Relaxed structures from a DFT study of Au on Ge's site in GeTe (R3m)

They can include metastable forms and reference structures, such as a clean host or a free molecule. Learned potentials proposed many of the starting structures, and made any amorphous part.

A periodic cell (AuGe24Te25, charge -1), relaxed in r2SCAN+rVV10:
50
Lattice="0 0 -10.8076 10.4285 6.0209 -3.6025 0 -12.0418 -3.6025" pbc="T T T"
Ge 8.309 -4.856 -14.536
Ge 10.406 -1.207 -14.522
Te 2.121 -5.981 -12.979
Te 6.27 -6.007 -12.985
Te 4.179 -2.393 -12.987
Te 8.36 -2.414 -13.011
Te 6.245 1.204 -12.969
Te 8.348 4.817 -13.023
Te 0.046 -9.501 -12.937
Ge 4.157 -7.264 -10.886
Ge 8.339 -7.224 -10.877
Ge 6.284 -3.648 -10.868
Ge 10.402 -3.639 -10.887
Ge 4.196 -0.055 -10.858
Ge 8.35 -0.001 -10.899
Ge 6.245 3.604 -10.89
Ge 10.38 3.603 -10.932
Ge 2.1 -3.6 -10.845
Au 0.09 0.049 -10.618
Te 0.009 -12.035 -9.384
Te 2.1 -8.425 -9.373
Te 6.276 -8.417 -9.353
Te 0.026 -4.783 -9.355
Te 4.207 -4.821 -9.362
Te 8.363 -4.802 -9.354
Te 6.309 -1.191 -9.375
Te 4.187 2.416 -9.375
Te 8.363 2.416 -9.379
Te 2.227 -1.235 -9.333
Ge 2.056 -6.022 -7.289
Ge 4.158 -2.43 -7.315
Ge 2.061 1.189 -7.276
Ge 6.218 1.211 -7.282
Ge 10.41 1.245 -7.265
Ge 6.211 -6.064 -7.244
Ge 8.361 -2.407 -7.239
Te 0.018 -7.224 -5.778
Te 4.167 -7.238 -5.763
Te 2.089 -3.597 -5.805
Te 4.185 0.009 -5.771
Te 8.355 0.034 -5.759
Te 1.996 -10.885 -5.701
Te 6.3 -3.61 -5.75
Ge 2.053 -8.383 -3.651
Ge 4.171 -4.812 -3.696
Ge 2.046 -1.208 -3.682
Ge 6.24 -1.233 -3.688
Ge 4.1 2.364 -3.665
Ge 8.284 2.387 -3.645
Te 0.019 -2.393 -2.153

A periodic cell (AuGe24Te25, charge -1), relaxed in r2SCAN+rVV10:
50
Lattice="0 0 -10.8076 10.4285 6.0209 -3.6025 0 -12.0418 -3.6025" pbc="T T T"
Ge 8.294 -4.869 -14.561
Ge 10.39 -1.196 -14.535
Te 0.03 -9.486 -12.981
Te 2.104 -5.992 -13.018
Te 6.258 -6.02 -13.019
Te 4.161 -2.401 -13.019
Te 8.343 -2.422 -13.044
Te 6.23 1.192 -13.01
Te 8.291 4.782 -13.031
Ge 10.362 3.604 -10.957
Ge 4.146 -7.274 -10.92
Ge 8.329 -7.231 -10.921
Ge 6.279 -3.66 -10.902
Ge 2.085 -3.614 -10.892
Ge 10.389 -3.64 -10.917
Ge 4.184 -0.053 -10.894
Ge 8.326 -0.01 -10.935
Ge 6.229 3.597 -10.928
Au 0.068 0.031 -10.438
Te 2.088 -8.434 -9.406
Te 0.013 -4.788 -9.39
Te 4.193 -4.834 -9.404
Te 8.35 -4.809 -9.391
Te 2.234 -1.263 -9.372
Te 6.293 -1.202 -9.413
Te 4.165 2.405 -9.406
Te 8.343 2.413 -9.414
Te 10.425 6.017 -9.421
Ge 4.073 -9.688 -7.31
Ge 6.199 -6.072 -7.289
Ge 2.05 -6.03 -7.321
Ge 4.155 -2.45 -7.325
Ge 8.347 -2.415 -7.287
Ge 2.059 1.185 -7.315
Ge 6.207 1.205 -7.32
Ge 10.394 1.248 -7.289
Te 2.003 -10.88 -5.758
Te 0.003 -7.231 -5.816
Te 4.154 -7.242 -5.803
Te 2.077 -3.611 -5.834
Te 6.297 -3.625 -5.787
Te 4.173 0.002 -5.805
Te 8.338 0.027 -5.796
Te 6.269 3.619 -5.797
Ge 2.046 -8.39 -3.699
Ge 4.152 -4.82 -3.727
Ge 2.032 -1.212 -3.713
Ge 6.224 -1.237 -3.717
Ge 8.271 2.37 -3.686
Te 0.005 -2.395 -2.186

A periodic cell (AuGe24Te25, charge -1), relaxed in r2SCAN+rVV10:
50
Lattice="0 0 -10.8076 10.4285 6.0209 -3.6025 0 -12.0418 -3.6025" pbc="T T T"
Ge 8.307 -4.868 -14.487
Ge 10.402 -1.178 -14.454
Te 2.125 -5.988 -12.963
Te 4.177 -2.397 -12.97
Te 8.355 -2.41 -12.973
Te 6.249 1.201 -12.955
Te 0.034 -9.45 -12.931
Te 6.266 -6.013 -12.945
Te 8.264 4.769 -12.946
Ge 4.161 -7.266 -10.86
Ge 8.334 -7.228 -10.866
Ge 2.099 -3.608 -10.851
Ge 10.404 -3.634 -10.857
Ge 4.196 -0.041 -10.855
Ge 8.337 -0.003 -10.877
Ge 6.239 3.602 -10.859
Ge 10.371 3.61 -10.884
Ge 6.295 -3.653 -10.831
Au 0.054 0.03 -10.16
Te 0.005 -12.037 -9.357
Te 6.309 -1.182 -9.358
Te 2.101 -8.424 -9.343
Te 0.03 -4.765 -9.334
Te 4.204 -4.832 -9.348
Te 8.365 -4.807 -9.333
Te 2.264 -1.267 -9.332
Te 4.166 2.406 -9.346
Te 8.353 2.417 -9.344
Ge 2.066 -6.023 -7.261
Ge 4.181 -2.444 -7.256
Ge 2.074 1.196 -7.252
Ge 6.22 1.213 -7.259
Ge 6.208 -6.057 -7.234
Ge 8.354 -2.404 -7.248
Ge 10.41 1.261 -7.232
Te 0.015 -7.225 -5.762
Te 2.096 -3.602 -5.77
Te 4.165 -7.231 -5.749
Te 6.314 -3.613 -5.732
Te 4.187 0.009 -5.741
Te 8.346 0.038 -5.746
Te 6.286 3.63 -5.734
Ge 2.06 -8.39 -3.651
Ge 4.162 -4.824 -3.674
Ge 2.051 -1.212 -3.653
Ge 6.245 -1.224 -3.659
Ge 4.088 2.359 -3.662
Ge 8.287 2.381 -3.633
Te 0.015 -2.391 -2.127
Te 2.043 1.179 -2.121

A periodic cell (AuGe49Te50, charge -1), relaxed in r2SCAN+rVV10:
100
Lattice="10.4285 -6.0209 -7.205 0 12.0418 -7.205 10.4285 6.0209 7.205" pbc="T T T"
Au 10.43 5.993 -13.845
Ge 10.428 3.616 -10.851
Ge 8.352 7.209 -10.856
Ge 12.509 7.21 -10.858
Te 10.431 -1.212 -9.369
Te 8.345 2.414 -9.369
Te 12.512 2.418 -9.368
Te 6.265 6.02 -9.376
Te 10.433 6.021 -9.379
Te 14.595 6.017 -9.372
Te 4.172 9.636 -9.365
Te 8.351 9.626 -9.374
Te 12.506 9.625 -9.373
Te 16.689 9.639 -9.364
Ge 8.354 -2.385 -7.208
Ge 12.501 -2.385 -7.209
Ge 10.43 1.206 -7.232
Ge 8.335 4.816 -7.227
Ge 12.523 4.815 -7.225
Ge 2.113 8.433 -7.2
Ge 6.264 8.422 -7.226
Ge 10.43 8.437 -7.229
Ge 14.593 8.424 -7.226
Ge 18.744 8.433 -7.201
Ge 4.197 12.023 -7.208
Ge 16.661 12.021 -7.205
Te 8.335 0.022 -5.768
Te 12.525 0.019 -5.767
Te 6.259 3.612 -5.762
Te 10.428 3.611 -5.766
Te 14.601 3.616 -5.762
Te 4.186 7.212 -5.76
Te 8.348 7.225 -5.763
Te 12.514 7.223 -5.763
Te 16.672 7.211 -5.757
Te 6.282 10.827 -5.767
Te 10.428 10.836 -5.768
Te 14.578 10.829 -5.767
Te 10.429 -3.497 -5.739
Te 2.209 10.779 -5.733
Te 18.653 10.78 -5.733
Ge 6.262 -1.207 -3.625
Ge 10.428 -1.204 -3.647
Ge 14.597 -1.211 -3.623
Ge 4.116 2.379 -3.614
Ge 8.338 2.416 -3.611
Ge 12.521 2.417 -3.612
Ge 16.743 2.381 -3.615
Ge 2.084 6.022 -3.618
Ge 6.257 6.019 -3.615
Ge 10.428 6.025 -3.614
Ge 14.599 6.018 -3.613
Ge 18.774 6.021 -3.617
Ge 4.183 9.626 -3.632
Ge 8.349 9.641 -3.608
Ge 12.511 9.643 -3.61
Ge 16.677 9.63 -3.632
Ge 6.254 13.249 -3.624
Ge 14.604 13.247 -3.622
Ge 10.428 13.318 -3.611
Te 6.25 1.206 -2.162
Te 14.61 1.205 -2.16
Te 4.168 4.812 -2.159
Te 16.69 4.813 -2.16
Te 8.347 12.054 -2.158
Te 12.511 12.056 -2.158
Te 2.059 1.185 -2.125
Te 10.431 1.228 -2.14
Te 18.798 1.181 -2.124
Te 8.342 4.822 -2.146
Te 12.515 4.822 -2.147
Te 6.281 8.417 -2.137
Te 10.431 8.435 -2.147
Te 14.58 8.416 -2.138
Te 10.43 15.686 -2.122
Ge 8.355 0.002 -0.035
Ge 12.501 0 -0.033
Ge 6.255 3.607 -0.01
Ge 10.431 3.599 -0.03
Ge 14.602 3.61 -0.012
Ge 4.187 7.234 -0.023
Ge 8.343 7.233 -0.017
Ge 12.518 7.232 -0.021
Ge 16.671 7.231 -0.024
Ge 6.259 10.827 -0.022
Ge 14.601 10.83 -0.024
Ge 10.43 10.851 -0.01
Te 4.168 2.405 1.44
Te 8.349 2.403 1.438
Te 12.513 2.402 1.44
Te 16.688 2.403 1.444
Te 6.261 6.021 1.447
Te 10.432 6.016 1.44
Te 14.598 6.023 1.445
Te 8.345 9.641 1.445
Te 12.518 9.639 1.445
Te 10.429 13.253 1.444
Ge 8.366 4.826 3.589
Ge 12.494 4.828 3.59
Ge 10.427 8.392 3.583

A periodic cell (AuGe49Te50, charge -1), relaxed in r2SCAN+rVV10:
100
Lattice="10.4285 -6.0209 -7.205 0 12.0418 -7.205 10.4285 6.0209 7.205" pbc="T T T"
Au 10.426 6.033 -13.708
Ge 10.433 3.588 -10.861
Ge 8.33 7.13 -10.87
Ge 12.536 7.127 -10.872
Te 10.427 -1.155 -9.369
Te 8.341 2.473 -9.375
Te 12.515 2.472 -9.376
Te 6.246 6.061 -9.357
Te 10.427 6.069 -9.379
Te 14.611 6.062 -9.36
Te 4.168 9.685 -9.371
Te 8.339 9.668 -9.38
Te 12.52 9.668 -9.383
Te 16.689 9.681 -9.37
Ge 8.348 4.765 -7.251
Ge 12.518 4.768 -7.253
Ge 8.363 11.986 -7.25
Ge 12.507 11.987 -7.25
Ge 10.434 1.158 -7.248
Ge 6.278 8.373 -7.237
Ge 10.433 8.395 -7.229
Ge 14.592 8.373 -7.236
Ge 4.211 11.972 -7.234
Ge 16.651 11.97 -7.237
Te 8.333 0.075 -5.782
Te 12.524 0.07 -5.777
Te 6.253 3.663 -5.773
Te 10.429 3.67 -5.776
Te 14.6 3.665 -5.773
Te 4.183 7.264 -5.777
Te 8.346 7.271 -5.761
Te 12.51 7.273 -5.761
Te 16.675 7.262 -5.775
Te 6.282 10.882 -5.769
Te 10.428 10.875 -5.769
Te 14.573 10.88 -5.768
Te 10.43 -3.412 -5.743
Te 2.227 10.824 -5.734
Te 18.626 10.824 -5.732
Ge 6.266 -1.261 -3.635
Ge 14.606 -1.262 -3.633
Ge 10.431 -1.224 -3.622
Ge 4.13 2.332 -3.644
Ge 16.741 2.333 -3.64
Ge 8.338 2.365 -3.625
Ge 12.53 2.367 -3.625
Ge 2.084 5.971 -3.638
Ge 6.256 5.978 -3.615
Ge 10.435 5.979 -3.624
Ge 14.61 5.976 -3.616
Ge 18.781 5.973 -3.633
Ge 4.188 9.588 -3.638
Ge 8.355 9.595 -3.614
Ge 12.511 9.594 -3.615
Ge 16.675 9.584 -3.634
Ge 6.27 13.192 -3.635
Ge 14.596 13.191 -3.636
Ge 10.431 13.263 -3.612
Te 6.252 1.263 -2.162
Te 14.606 1.264 -2.164
Te 4.16 4.868 -2.164
Te 8.341 4.872 -2.158
Te 12.518 4.871 -2.157
Te 16.694 4.867 -2.163
Te 8.342 12.101 -2.154
Te 12.512 12.1 -2.156
Te 10.426 15.696 -2.165
Te 2.062 1.225 -2.138
Te 18.797 1.221 -2.136
Te 10.429 1.293 -2.149
Te 6.278 8.468 -2.129
Te 10.428 8.478 -2.14
Te 14.579 8.466 -2.128
Ge 2.094 3.592 -0.025
Ge 6.261 3.558 -0.028
Ge 10.433 3.557 -0.029
Ge 14.61 3.554 -0.031
Ge 18.774 3.591 -0.024
Ge 4.191 7.192 -0.041
Ge 8.343 7.179 -0.022
Ge 12.519 7.174 -0.019
Ge 16.677 7.192 -0.046
Ge 6.264 10.77 -0.033
Ge 10.431 10.792 -0.02
Ge 14.601 10.768 -0.033
Ge 8.328 14.411 -0.014
Ge 12.535 14.411 -0.013
Te 4.173 2.465 1.443
Te 8.337 2.454 1.432
Te 12.52 2.454 1.43
Te 16.685 2.459 1.439
Te 6.254 6.083 1.449
Te 10.424 6.072 1.448
Te 14.603 6.081 1.447
Te 10.424 13.31 1.444
Te 8.351 9.685 1.455
Te 12.502 9.681 1.457
Ge 8.364 4.771 3.57
Ge 12.498 4.774 3.57
Ge 10.431 8.336 3.58

A periodic cell (AuGe24Te25, charge -1), relaxed in r2SCAN+rVV10:
50
Lattice="0 0 -10.8076 10.4285 6.0209 -3.6025 0 -12.0418 -3.6025" pbc="T T T"
Ge 8.305 -4.889 -14.524
Ge 10.417 -1.223 -14.468
Te 6.301 -6.057 -12.951
Te 8.4 -2.468 -12.97
Te 4.213 -2.442 -12.953
Te 0.114 -9.537 -12.876
Te 2.164 -6.037 -12.936
Te 6.286 1.137 -12.934
Te 8.339 4.692 -12.927
Ge 4.181 -7.289 -10.856
Ge 6.231 -3.646 -10.877
Ge 8.349 -0.057 -10.864
Ge 10.379 3.56 -10.89
Ge 2.081 -3.61 -10.817
Ge 4.157 -0.094 -10.816
Ge 6.246 3.552 -10.848
Te 8.409 -4.85 -9.406
Te 2.148 -8.46 -9.332
Te 4.237 -4.855 -9.329
Te 0.059 -4.833 -9.31
Te 6.33 -1.253 -9.334
Te 2.168 -1.236 -9.304
Te 8.389 2.349 -9.334
Te 4.218 2.354 -9.318
Ge 4.076 -2.425 -7.367
Ge 0.011 -9.685 -7.298
Ge 2.069 -6.07 -7.251
Ge 2.075 1.159 -7.251
Ge 8.353 4.765 -7.293
Ge 6.217 -6.108 -7.187
Au 9.935 -5.71 -7.153
Ge 8.358 -2.449 -7.195
Ge 6.23 1.181 -7.249
Te 2.116 -3.647 -5.769
Te 0.045 -0.046 -5.753
Te 0.059 -7.282 -5.743
Te 4.202 -7.283 -5.716
Te 6.32 -3.653 -5.721
Te 4.222 -0.039 -5.73
Te 8.398 -0.024 -5.722
Te 6.331 3.582 -5.726
Ge 4.175 -4.854 -3.682
Ge 6.25 -1.274 -3.668
Ge 2.06 -1.245 -3.669
Ge 4.11 2.313 -3.655
Ge 2.082 -8.434 -3.624
Ge 0.01 -4.822 -3.636
Ge 8.287 2.322 -3.615
Te 0.059 -2.442 -2.136
Te 2.078 1.125 -2.107

A periodic cell (AuGe24Te25, net moment 1 μB), relaxed in HSE06:
50
Lattice="0 0 -10.8076 10.4285 6.0209 -3.6025 0 -12.0418 -3.6025" pbc="T T T"
Ge 8.32 -4.851 -14.527
Ge 10.391 -1.231 -14.507
Te 2.114 -5.992 -12.988
Te 6.271 -6.007 -12.987
Te 4.178 -2.394 -12.983
Te 8.354 -2.422 -13.006
Te 6.263 1.208 -12.982
Te 8.372 4.827 -13.015
Te 0.023 -9.512 -12.935
Ge 4.156 -7.276 -10.873
Ge 6.275 -3.641 -10.862
Ge 10.392 -3.64 -10.884
Ge 8.35 -0.012 -10.897
Ge 6.265 3.613 -10.856
Ge 10.39 3.602 -10.925
Ge 2.096 -3.618 -10.832
Ge 4.189 -0.059 -10.845
Au 0.077 0.036 -10.739
Te 2.107 -8.438 -9.372
Te 0.026 -4.798 -9.36
Te 4.216 -4.821 -9.368
Te 8.36 -4.814 -9.372
Te 6.302 -1.201 -9.384
Te 4.198 2.421 -9.366
Te 8.365 2.408 -9.384
Te 2.208 -1.252 -9.332
Ge 2.062 -6.038 -7.272
Ge 4.134 -2.438 -7.301
Ge 2.062 1.185 -7.274
Ge 6.21 1.207 -7.271
Ge 10.416 1.224 -7.26
Ge 8.336 4.806 -7.285
Ge 6.229 -6.036 -7.249
Ge 8.348 -2.409 -7.231
Te 0.02 -7.233 -5.779
Te 4.182 -7.23 -5.778
Te 2.084 -3.603 -5.801
Te 6.291 -3.608 -5.758
Te 0.008 -0.001 -5.793
Te 4.179 0.015 -5.771
Te 8.365 0.03 -5.766
Te 6.267 3.614 -5.763
Ge 4.168 -4.811 -3.692
Ge 2.05 -1.233 -3.68
Ge 6.235 -1.224 -3.67
Ge 4.109 2.366 -3.654
Ge 2.045 -8.393 -3.642
Ge 8.321 2.381 -3.647
Te 0.015 -2.401 -2.168
Te 1.972 1.132 -2.101

A periodic cell (AuGe24Te25, charge -1), relaxed in DD-RSH-CAM:
50
Lattice="0 0 -10.8076 10.4285 6.0209 -3.6025 0 -12.0418 -3.6025" pbc="T T T"
Ge 8.305 -4.855 -14.531
Ge 10.404 -1.205 -14.526
Te 4.185 -9.623 -12.967
Te 2.123 -5.99 -12.969
Te 6.266 -6.009 -12.972
Te 4.178 -2.395 -12.974
Te 8.357 -2.417 -13.003
Te 6.251 1.206 -12.965
Te 8.343 4.816 -12.99
Te 0.037 -9.505 -12.915
Ge 2.072 -10.843 -10.88
Ge 4.161 -7.269 -10.893
Ge 2.095 -3.597 -10.856
Ge 6.285 -3.644 -10.873
Ge 10.404 -3.636 -10.901
Ge 4.19 -0.047 -10.863
Ge 8.35 -0.003 -10.908
Ge 6.252 3.608 -10.905
Ge 10.375 3.596 -10.93
Au 0.085 0.049 -10.616
Te 2.098 -8.416 -9.363
Te 4.202 -4.831 -9.361
Te 8.365 -4.807 -9.371
Te 6.307 -1.187 -9.367
Te 8.358 2.41 -9.368
Te 6.279 -8.415 -9.344
Te 0.027 -4.779 -9.342
Te 2.214 -1.235 -9.313
Ge 6.223 -6.058 -7.253
Ge 2.055 -6.018 -7.294
Ge 4.161 -2.434 -7.323
Ge 8.363 -2.413 -7.256
Ge 6.215 1.217 -7.29
Ge 10.417 1.246 -7.271
Ge 8.339 4.814 -7.291
Te 0.014 -7.223 -5.771
Te 4.17 -7.232 -5.76
Te 2.086 -3.592 -5.799
Te 0.01 0.004 -5.776
Te 4.186 0.002 -5.762
Te 8.35 0.03 -5.757
Te 6.306 -3.608 -5.738
Ge 2.053 -8.393 -3.66
Ge 4.17 -4.809 -3.703
Ge 2.053 -1.214 -3.696
Ge 6.243 -1.232 -3.693
Ge 4.101 2.366 -3.678
Ge 8.293 2.395 -3.652
Te 0.019 -2.391 -2.163
Te 2.001 1.152 -2.117

A periodic cell (AuGe24Te25, net moment 1 μB), relaxed in DD-RSH-CAM:
50
Lattice="0 0 -10.8076 10.4285 6.0209 -3.6025 0 -12.0418 -3.6025" pbc="T T T"
Ge 8.319 -4.852 -14.537
Ge 10.391 -1.225 -14.521
Te 2.117 -5.993 -12.972
Te 6.269 -6.008 -12.969
Te 4.177 -2.394 -12.969
Te 8.356 -2.421 -12.991
Te 6.262 1.208 -12.967
Te 8.362 4.822 -12.988
Te 0.025 -9.514 -12.916
Ge 4.157 -7.278 -10.888
Ge 6.271 -3.636 -10.878
Ge 10.394 -3.64 -10.897
Ge 4.188 -0.058 -10.86
Ge 8.351 -0.012 -10.912
Ge 6.262 3.611 -10.866
Ge 10.389 3.602 -10.936
Ge 2.094 -3.617 -10.847
Au 0.069 0.031 -10.771
Te 2.106 -8.435 -9.359
Te 4.217 -4.824 -9.356
Te 8.351 -4.807 -9.365
Te 6.303 -1.198 -9.368
Te 8.363 2.407 -9.366
Te 0.027 -4.795 -9.344
Te 2.207 -1.25 -9.313
Te 4.192 2.417 -9.349
Ge 2.061 -6.038 -7.283
Ge 6.226 -6.037 -7.261
Ge 4.139 -2.441 -7.315
Ge 2.062 1.185 -7.283
Ge 6.209 1.209 -7.286
Ge 10.419 1.219 -7.276
Ge 8.337 4.807 -7.299
Ge 8.349 -2.411 -7.246
Te 0.02 -7.234 -5.764
Te 4.182 -7.232 -5.762
Te 2.085 -3.602 -5.786
Te 0.009 0 -5.777
Te 4.18 0.012 -5.758
Te 8.363 0.033 -5.753
Te 6.272 3.617 -5.75
Te 6.294 -3.608 -5.742
Ge 2.046 -8.395 -3.657
Ge 4.169 -4.811 -3.707
Ge 2.051 -1.232 -3.692
Ge 6.234 -1.225 -3.681
Ge 4.115 2.369 -3.681
Ge 8.319 2.379 -3.659
Te 0.016 -2.412 -2.161
Te 1.99 1.142 -2.101

A periodic cell (AuGe24Te25, charge -1), relaxed in HSE06:
50
Lattice="0 0 -10.8076 10.4285 6.0209 -3.6025 0 -12.0418 -3.6025" pbc="T T T"
Ge 8.316 -4.848 -14.519
Ge 10.414 -1.185 -14.484
Te 2.118 -5.987 -12.997
Te 6.263 -6.009 -13.003
Te 4.17 -2.396 -13.011
Te 8.351 -2.417 -13.028
Te 6.241 1.2 -12.988
Te 8.272 4.776 -12.99
Te 0.03 -9.458 -12.945
Ge 4.175 -7.259 -10.88
Ge 10.409 -3.651 -10.889
Ge 6.292 -3.647 -10.869
Ge 4.2 -0.04 -10.853
Ge 8.35 -0.006 -10.891
Ge 6.244 3.606 -10.892
Ge 10.389 3.604 -10.915
Ge 2.108 -3.61 -10.849
Au 0.072 0.042 -10.244
Te 0.007 -12.036 -9.408
Te 2.105 -8.424 -9.394
Te 0.024 -4.772 -9.363
Te 4.2 -4.826 -9.389
Te 8.357 -4.814 -9.398
Te 6.3 -1.194 -9.393
Te 4.17 2.406 -9.378
Te 8.355 2.407 -9.4
Te 2.253 -1.266 -9.343
Ge 2.058 -6.024 -7.284
Ge 4.18 -2.429 -7.278
Ge 2.084 1.201 -7.284
Ge 6.23 1.222 -7.278
Ge 10.417 1.249 -7.267
Ge 8.351 4.821 -7.295
Ge 6.214 -6.06 -7.239
Ge 8.357 -2.389 -7.246
Te 2.022 -10.873 -5.759
Te 0.012 -7.234 -5.805
Te 4.158 -7.236 -5.784
Te 2.083 -3.603 -5.822
Te 6.306 -3.614 -5.762
Te 4.187 0.015 -5.791
Te 8.347 0.032 -5.788
Te 6.287 3.628 -5.783
Ge 4.173 -4.811 -3.686
Ge 2.045 -1.203 -3.685
Ge 6.243 -1.227 -3.68
Ge 4.087 2.36 -3.662
Ge 2.067 -8.384 -3.646
Ge 8.288 2.39 -3.636
Te 0.009 -2.4 -2.196

A periodic cell (AuGe24Te25, charge -1), relaxed in r2SCAN+rVV10:
50
Lattice="0 0 -10.8076 10.4285 6.0209 -3.6025 0 -12.0418 -3.6025" pbc="T T T"
Te 8.289 -7.254 -16.585
Ge 8.311 -4.848 -14.519
Ge 10.413 -1.184 -14.495
Te 2.121 -5.984 -12.993
Te 6.264 -6.01 -12.986
Te 4.172 -2.397 -12.999
Te 8.356 -2.411 -13.014
Te 6.242 1.198 -12.98
Te 0.028 -9.479 -12.945
Ge 4.17 -7.261 -10.893
Ge 8.347 -7.221 -10.907
Ge 2.102 -3.609 -10.863
Ge 6.299 -3.65 -10.871
Ge 10.405 -3.646 -10.898
Ge 4.194 -0.042 -10.866
Ge 8.35 -0.003 -10.901
Ge 6.251 3.608 -10.906
Ge 10.389 3.602 -10.915
Au 0.066 0.038 -10.278
Te 0.007 -12.034 -9.395
Te 2.105 -8.423 -9.38
Te 0.026 -4.769 -9.353
Te 4.202 -4.827 -9.384
Te 8.37 -4.817 -9.374
Te 6.304 -1.189 -9.387
Te 4.169 2.404 -9.375
Te 8.352 2.408 -9.384
Te 2.238 -1.259 -9.346
Ge 2.06 -6.027 -7.291
Ge 4.178 -2.431 -7.292
Ge 8.356 -2.394 -7.258
Ge 2.083 1.2 -7.287
Ge 6.226 1.22 -7.289
Ge 10.416 1.26 -7.27
Ge 6.21 -6.062 -7.25
Te 0.014 -7.233 -5.792
Te 4.161 -7.238 -5.775
Te 2.091 -3.607 -5.807
Te 6.31 -3.616 -5.757
Te 4.189 0.012 -5.777
Te 8.348 0.036 -5.78
Te 6.289 3.629 -5.773
Te 2.02 -10.872 -5.748
Ge 2.06 -8.389 -3.658
Ge 4.174 -4.815 -3.699
Ge 2.046 -1.205 -3.694
Ge 6.241 -1.229 -3.69
Ge 4.085 2.357 -3.678
Ge 8.285 2.39 -3.644
Te 0.014 -2.382 -2.173

A periodic cell (AuGe24Te25, charge -1), relaxed in DD-RSH-CAM:
50
Lattice="0 0 -10.8076 10.4285 6.0209 -3.6025 0 -12.0418 -3.6025" pbc="T T T"
Ge 8.313 -4.848 -14.523
Ge 10.412 -1.178 -14.498
Te 2.118 -5.991 -12.98
Te 6.262 -6.011 -12.978
Te 4.17 -2.396 -12.993
Te 8.354 -2.414 -13.005
Te 6.244 1.202 -12.973
Te 8.274 4.776 -12.962
Te 0.026 -9.458 -12.924
Ge 4.173 -7.261 -10.899
Ge 2.102 -3.609 -10.871
Ge 6.293 -3.645 -10.884
Ge 10.408 -3.645 -10.907
Ge 4.193 -0.04 -10.871
Ge 8.347 -0.004 -10.908
Ge 6.249 3.608 -10.908
Ge 10.388 3.601 -10.919
Au 0.068 0.041 -10.316
Te 2.101 -8.42 -9.372
Te 4.199 -4.829 -9.376
Te 8.357 -4.811 -9.384
Te 6.298 -1.192 -9.377
Te 4.165 2.404 -9.363
Te 8.352 2.407 -9.375
Te 0.025 -4.767 -9.343
Te 2.25 -1.27 -9.323
Ge 6.212 -6.056 -7.258
Ge 2.062 -6.022 -7.298
Ge 4.184 -2.434 -7.293
Ge 8.355 -2.395 -7.269
Ge 2.088 1.204 -7.292
Ge 6.227 1.222 -7.297
Ge 10.419 1.248 -7.282
Ge 8.348 4.82 -7.312
Te 0.012 -7.234 -5.788
Te 4.162 -7.235 -5.768
Te 2.087 -3.602 -5.799
Te 0.009 0.006 -5.783
Te 4.188 0.009 -5.769
Te 8.345 0.032 -5.774
Te 6.288 3.629 -5.764
Te 6.312 -3.615 -5.742
Ge 2.063 -8.391 -3.665
Ge 4.172 -4.814 -3.703
Ge 2.05 -1.207 -3.702
Ge 6.246 -1.225 -3.694
Ge 4.094 2.363 -3.691
Ge 8.29 2.387 -3.655
Te 0.012 -2.401 -2.181
Te 2.03 1.173 -2.153
